Crystal record: W3VGeSi7 (P4mm)

W3VGeSi7 was derived from W3MoGeSi7 (P4mm; itself made from WSi2 by substitution) by replacing Mo by V.

Method
The geometry is from PBEsol (420 eV cutoff) under symmetry constraints. Values from the machine-learned potential PET-MAD-S 1.6 follow a separate relaxation.

Computing times, on virtual CPUs of a shared AMD EPYC server
Method | k-points | One run
PBEsol | 9×9×2 | 27 s on 1 CPU
r2SCAN | 9×9×2 | 60 s on 1 CPU
HSE06 | 9×9×2 | 65 s on 4 CPUs
PET-MAD-S 1.6 | n/a | under 1 s on 1 CPU
PBEsol+DMFT (w2dynamics) | 12×12×2 | not given
One run is the wall time to compute the 12-atom cell from scratch, at fixed geometry with those k-points, plus any analysis of its bands, orbitals and charges, which differs between methods. DMFT's k-points and times are for primitive cells, which can have fewer atoms, and one run covers its bands and all the iterations of its loop.

The resistivity is only the part that phonons cause in a perfect, ordered crystal, by the Boltzmann equation with harmonic phonons and no thermal expansion. In tests, half of 74 compounds measured 1.1 to 2 times r2SCAN's value, or 1.2 to 2.1 times PBEsol's, in part from their defects. A quarter measured more, carbides often several times as much, and a few about a third less than was computed. Spin-orbit coupling is left out, and can matter with W: in tests with Ta, W, Re, Ir and Pt, leaving it out put the resistivity 4 to 36% low. The mean over directions is the inverse of the mean conductivity, and is near a polycrystal's value.

Structure
The crystal is tetragonal, P4mm (No. 99), with a = 3.192 Å, c = 15.720 Å. Its sites are Si 1a (0, 0, 0.8352), 1a (0, 0, 0.6679), 1b (1/2, 1/2, 0.5836), 1b (1/2, 1/2, 0.4175), 1a (0, 0, 0.3337), 1a (0, 0, 0.1672), 1b (1/2, 1/2, 0.9173); Ge 1b (1/2, 1/2, 0.0785); V 1a (0, 0, 0.9970); W 1b (1/2, 1/2, 0.7495), 1a (0, 0, 0.5006), 1b (1/2, 1/2, 0.2521).

Properties
Property | Method and value
Formation energy (eV/atom) | PBEsol gives −0.426, PET-MAD-S 1.6 gives −0.284
Volume per atom (Å³) | PBEsol gives 13.35, PET-MAD-S 1.6 gives 13.32
Resistivity from phonons at 300 K (mean over directions), in μΩ cm | PBEsol gives 22.7
Bulk modulus (GPa) | PBEsol gives 214, PET-MAD-S 1.6 gives 193

It has no band gap in PBEsol, and the states at the Fermi level are mainly W d and V d. It has none in HSE06 either. Dynamical mean-field theory (PBEsol+DMFT in w2dynamics; U = 4.9 eV and J = 0.64 eV on V d) describes the paramagnet at 600 K. Such results depend on U and J. The paramagnet is a Fermi liquid. It has a mass enhancement of 1.1 and no large unscreened d moment.

Stability
At 0 K, PBEsol finds no imaginary vibration in a supercell of 384 atoms.